Computed properties of Ag2H2OTe (Pm)

Ag2H2OTe was modelled from Na2H2OS (Pm; itself made from NaOH by substitution) by replacing Na by Ag, then replacing S by Te.

How was it computed?
The geometry is from PBEsol (VASP, 520 eV cutoff) under symmetry constraints. Single-point runs followed with the hybrid HSE06 (VASP) and mBJ (VASP).

Computing times, on virtual CPUs of a shared server
Method | k-points | One run
PBEsol (VASP) | 6×6×5 | 71 s on 1 CPU
mBJ (VASP) | 6×6×5 | 1.9 min on 1 CPU
HSE06 (VASP) | 3×3×3 | 2.5 min on 2 CPUs
One run is the wall time to compute the 6-atom cell from scratch, at fixed geometry with those k-points, plus any analysis of its bands, orbitals and charges, which differs between methods.

The HSE06 k-mesh misses a band edge, which was reached by a step of 0.12 eV along the PBEsol bands. Spin-orbit coupling is left out of the properties listed below, though the crystal holds Te.

Where are the atoms?
The crystal is monoclinic (Pm). Its primitive cell in extended XYZ format, in Å:
6
Lattice="4.3675 0 0.3937 0 4.3424 0 -1.2312 0 4.9472" pbc="T T T"
H 0.172 0 3.077
H 0.295 2.171 2.347
O 0.395 0 4.036
Ag 4.031 0 0.515
Ag 1.398 2.171 4.1
Te 3.117 2.171 1.947

What does the calculation predict?
Property | Method and value
Band gap (eV) | PBEsol gives 0.00, HSE06 gives 0.71, mBJ gives 0.86
Formation energy (eV/atom) | PBEsol gives −0.175
Volume per atom (Å³) | PBEsol gives 15.99
Harmonic-mean electron mass (m_e) | mBJ gives 0.279
Harmonic-mean hole mass (m_e) | mBJ gives 0.67
Highest TO phonon at Γ (cm⁻¹) | PBEsol gives 3553

It has no band gap in PBEsol. Local-orbital PBE+D3 in the program CP2K has no result, as it relaxes the parent to another structure. The machine-learned potential SevenNet-0 has no result, as it relaxes the parent to another structure.

What is known of its stability?
At 0 K, PBEsol finds it unstable, with imaginary vibration at the zone centre (down to 30i cm⁻¹).